Crystal record: RuNiGe (P63/mmc)

This crystal was modelled from PtNiGe (P63/mmc; itself made from Ni2Ge by substitution) by replacing Pt by Ru.

Method
We optimised the atoms and lattice with plane-wave PBEsol in Quantum ESPRESSO, keeping the symmetry. For comparison we relaxed it with the machine-learned potential PET-OMat-S.

Computing times, on virtual CPUs of a shared server
Method | k-points | One run
PBEsol (Quantum ESPRESSO) | 11×11×7 | 3 min on 2 CPUs
PET-OMat-S | n/a | under 1 s on 1 CPU
One run is the wall time to compute the 6-atom cell from scratch, at fixed geometry with those k-points, plus any analysis of its bands, orbitals and charges, which differs between methods.

A machine-learned potential finds that this structure, once disturbed, distorts and gains at least 89 meV per atom. The density of states is a broadened average over interpolated bands, and can be 20% or more from the value at the Fermi level itself. The properties listed below are for a state with no moment on Ni.

Structure
The crystal is hexagonal (P63/mmc). Its primitive cell in JSON:
{"lattice_angstrom": [[4.1758, 0.0, 0.0], [-2.0879, 3.6163, 0.0], [0.0, 0.0, 5.0535]], "species": ["Ni", "Ni", "Ge", "Ge", "Ru", "Ru"], "fractional": [[0.0, 0.0, 0.0], [0.0, 0.0, 0.5], [0.6667, 0.3333, 0.75], [0.3333, 0.6667, 0.25], [0.6667, 0.3333, 0.25], [0.3333, 0.6667, 0.75]]}

Properties
Formation energy (eV/atom): PBEsol gives −0.116, PET-OMat-S gives −0.067
Volume per atom (Å³): PBEsol gives 12.72, PET-OMat-S gives 13.22
Density of states at E_F (states/eV per atom): PBEsol gives 0.83

It has no band gap in PBEsol, and the states at the Fermi level are mainly Ni d and Ru d.

Stability
At 0 K, PET-OMat-S finds it unstable against strain.